Relaxed structures: CdZn2O3

One point defect at a time was put into CdZn2O3: O vacancy (site 3 of 6); Cd-on-Zn antisite (site 1 of 4); Zn vacancy (site 3 of 4). The perfect cell has 36 atoms. Its lattice was held, and the atoms relaxed.

A neutral O vacancy (site 3 of 6) in CdZn2O3 (P3m1), 36-atom cell, relaxed in PBEsol (VASP):
{"group": "P31m", "cell": {"a": 5.731, "c": 16.675}, "sites": [["Cd", "3c", 0, 0.3344, 0.1557], ["Cd", "3c", 0, 0.715, 0.3481], ["O", "1a", 0, 0, 0.8641], ["O", "2b", "1/3", "2/3", 0.394], ["O", "2b", "1/3", "2/3", 0.8641], ["O", "3c", 0, 0.3302, 0.5495], ["O", "3c", 0, 0.3334, 0.0214], ["O", "3c", 0, 0.6663, 0.7068], ["O", "3c", 0, 0.6675, 0.2162], ["Zn", "1a", 0, 0, 0.5137], ["Zn", "1a", 0, 0, 0.9842], ["Zn", "2b", "1/3", "2/3", 0.5106], ["Zn", "2b", "1/3", "2/3", 0.9841], ["Zn", "3c", 0, 0.3333, 0.6695], ["Zn", "3c", 0, 0.6667, 0.8268]]}

A neutral Cd-on-Zn antisite (site 1 of 4) in CdZn2O3 (P3m1), 36-atom cell, relaxed in PBEsol (VASP):
{"group": "P31m", "cell": {"a": 5.731, "c": 16.675}, "sites": [["Cd", "1a", 0, 0, 0.9849], ["Cd", "3c", 0, 0.336, 0.154], ["Cd", "3c", 0, 0.6669, 0.3424], ["O", "1a", 0, 0, 0.4016], ["O", "1a", 0, 0, 0.8546], ["O", "2b", "1/3", "2/3", 0.4016], ["O", "2b", "1/3", "2/3", 0.8629], ["O", "3c", 0, 0.3331, 0.5534], ["O", "3c", 0, 0.3646, 0.0239], ["O", "3c", 0, 0.6647, 0.7068], ["O", "3c", 0, 0.6697, 0.2136], ["Zn", "1a", 0, 0, 0.5173], ["Zn", "2b", "1/3", "2/3", 0.5174], ["Zn", "2b", "1/3", "2/3", 0.9806], ["Zn", "3c", 0, 0.3317, 0.6708], ["Zn", "3c", 0, 0.6637, 0.8241]]}

A neutral Zn vacancy (site 3 of 4) in CdZn2O3 (P3m1), 36-atom cell, spin-polarized, relaxed in PBEsol (VASP):
{"group": "P31m", "cell": {"a": 5.731, "c": 16.675}, "sites": [["Cd", "1a", 0, 0, 0.1513], ["Cd", "2b", "1/3", "2/3", 0.1513], ["Cd", "3c", 0, 0.3296, 0.3413], ["O", "1a", 0, 0, 0.0208], ["O", "1a", 0, 0, 0.5436], ["O", "2b", "1/3", "2/3", 0.0204], ["O", "2b", "1/3", "2/3", 0.5525], ["O", "3c", 0, 0.3334, 0.2121], ["O", "3c", 0, 0.3852, 0.7125], ["O", "3c", 0, 0.6625, 0.4008], ["O", "3c", 0, 0.6699, 0.8653], ["Zn", "2b", "1/3", "2/3", 0.6704], ["Zn", "3c", 0, 0.3306, 0.8253], ["Zn", "3c", 0, 0.6671, 0.9821], ["Zn", "3c", 0, 0.6711, 0.5182]]}
